Relaxed structures: WMo

A uniaxial stress strained WMo along [010]. Positive strain is tensile. Indices refer to the conventional cell of the ordered crystal (C2/m). On the cubic axes of the simpler crystal in which Mo and W aren't told apart, [010] is of the type <110>. The atoms and the rest of the lattice relaxed, so that the only stress is the imposed one.

WMo (C2/m), relaxed in PBEsol (GPAW):
{"group": "C2/m", "cell": {"a": 5.438, "b": 17.758, "c": 2.727, "beta": 109.53}, "sites": [["Mo", "4h", 0, 0.1246, 0.5], ["Mo", "4i", 0.25, 0, 0.999], ["W", "4e", 0.25, 0.25, 0], ["W", "4h", 0, 0.3754, 0.5]]}

WMo (C2/m), +0.5% uniaxial strain along [010], relaxed in PBEsol (GPAW):
{"group": "C2/m", "cell": {"a": 5.429, "b": 17.847, "c": 2.722, "beta": 109.5}, "sites": [["Mo", "4h", 0, 0.1247, 0.5], ["Mo", "4i", 0.25, 0.5, 0.001], ["W", "4e", 0.25, 0.25, 0], ["W", "4h", 0, 0.3754, 0.5]]}

WMo (C2/m), +1% uniaxial strain along [010], relaxed in PBEsol (GPAW):
{"group": "C2/m", "cell": {"a": 5.421, "b": 17.936, "c": 2.718, "beta": 109.46}, "sites": [["Mo", "4h", 0, 0.1247, 0.5], ["Mo", "4i", 0.25, 0.5, 0.0009], ["W", "4e", 0.25, 0.25, 0], ["W", "4h", 0, 0.3754, 0.5]]}

WMo (C2/m), +1.5% uniaxial strain along [010], relaxed in PBEsol (GPAW):
{"group": "C2/m", "cell": {"a": 5.413, "b": 18.024, "c": 2.713, "beta": 109.42}, "sites": [["Mo", "4h", 0, 0.1247, 0.5], ["Mo", "4i", 0.2499, 0.5, 0.0008], ["W", "4e", 0.25, 0.25, 0], ["W", "4h", 0, 0.3754, 0.5]]}

WMo (C2/m), +1.5% uniaxial strain along [010], other dimensions held, relaxed in PBEsol (GPAW):
{"group": "C2/m", "cell": {"a": 5.438, "b": 18.024, "c": 2.727, "beta": 109.53}, "sites": [["Mo", "4h", 0, 0.1247, 0.5], ["Mo", "4i", 0.2499, 0.5, 0.0008], ["W", "4e", 0.25, 0.25, 0], ["W", "4h", 0, 0.3753, 0.5]]}
